Computed properties of MgGeO2I2 (Pmm2)

The starting structure is that of FeOCl (Pmmn), with Cl replaced by I and Fe replaced by equal parts of Mg and Ge in one ordered arrangement.

Method
Structure relaxed by PBE+D3(BJ) in the program VASP.

Computing times, on virtual CPUs of a shared server
Method | k-points | One run
PBE+D3(BJ) (VASP) | 10×9×4 | 2.8 min on 2 CPUs
r2SCAN+rVV10 (VASP) | 10×9×4 | 6.4 min on 6 CPUs
One run is the wall time to compute the 6-atom cell from scratch, at fixed geometry with those k-points, plus any analysis of its bands, orbitals and charges, which differs between methods.

A machine-learned potential finds that this structure, once disturbed, distorts and gains at least 6 meV per atom. The density of states is a broadened average over interpolated bands, and can be 20% or more from the value at the Fermi level itself. The formation energy's elemental references include the I2 molecule.

Structure
data_MgGeO2I2
_symmetry_space_group_name_H-M 'Pmm2'
_symmetry_Int_Tables_number 25
_cell_length_a 3.512
_cell_length_b 3.839
_cell_length_c 9.231
_cell_angle_alpha 90
_cell_angle_beta 90
_cell_angle_gamma 90
loop_
_atom_site_label
_atom_site_fract_x
_atom_site_fract_y
_atom_site_fract_z
O1 0 0 0.9584
O2 0.5 0.5 0.0248
Mg1 0.5 0 0.0907
Ge1 0 0.5 0.9084
I1 0 0 0.3394
I2 0.5 0.5 0.6783

Properties
Method | Formation energy (eV/atom) | Volume per atom (Å³) | Density of states at E_F (states/eV per atom)
PBE+D3(BJ) | −1.401 | 20.74 | 0.37

It has no band gap in PBE+D3(BJ), and the states at the Fermi level are mainly I p and Ge s.